Ru4IrCo5 (P3m1)

The starting structure is that of Ru (P6_3/mmc), with 1/2 of the Ru replaced by Co and 1/10 of the Ru replaced by Ir in one ordered arrangement.

PBEsol: plane-wave DFT (our DFT code), gave the structure
MACE-MPA-0: machine-learned potential, relaxed for itself
r2SCAN: meta-GGA DFT (VASP), at the PBEsol geometry

Computing times, on virtual CPUs of a shared AMD EPYC server
Method | k-points | One run
PBEsol (our DFT code) | 15×15×2 | 99 s on 1 CPU
r2SCAN (VASP) | 15×15×2 | not given
HSE06 (our DFT code) | 14×14×2 | 2 min on 16 CPUs
MACE-MPA-0 | n/a | under 1 s on 1 CPU
PBEsol+DMFT (w2dynamics) | 20×20×2 | not given
One run is the wall time to compute the 10-atom cell from scratch, at fixed geometry with those k-points, plus any analysis of its bands, orbitals and charges, which differs between methods. DMFT's k-points and times are for primitive cells, which can have fewer atoms, and one run covers its bands and all the iterations of its loop.

The density of states is a broadened average over interpolated bands, and can be 20% or more from the value at the Fermi level itself. Bulk Ru4IrCo5 was computed with parallel spins. At its relaxed geometry under PBEsol, one antiparallel start ends within 15 meV per magnetic atom, so the true order is left open.

The crystal is trigonal (P3m1). Its primitive cell in extended XYZ format, in Å:
10
Lattice="2.6291 0 0 -1.3145 2.2768 0 0 0 20.3193" pbc="T T T"
Co 0 1.518 5.332
Co 1.315 0.759 7.229
Co 0 1.518 9.136
Co 1.315 0.759 11.042
Co 0 1.518 12.943
Ru 0 1.518 1.169
Ru 1.315 0.759 3.295
Ru 1.315 0.759 14.953
Ru 1.315 0.759 19.356
Ir 0 1.518 17.141

Property | Method and value
Formation energy (eV/atom) | PBEsol gives 0.091, MACE-MPA-0 gives 0.086
Bulk modulus (GPa) | PBEsol gives 282, MACE-MPA-0 gives 264
Density of states within 0.4 eV of E_F (states/eV per atom) | PBEsol gives 1.02, r2SCAN gives 0.92
Shear modulus (GPa) | PBEsol gives 148, MACE-MPA-0 gives 134

At 0 K, PBEsol finds no imaginary vibration at the zone centre. In PBEsol it is unstable against its elements.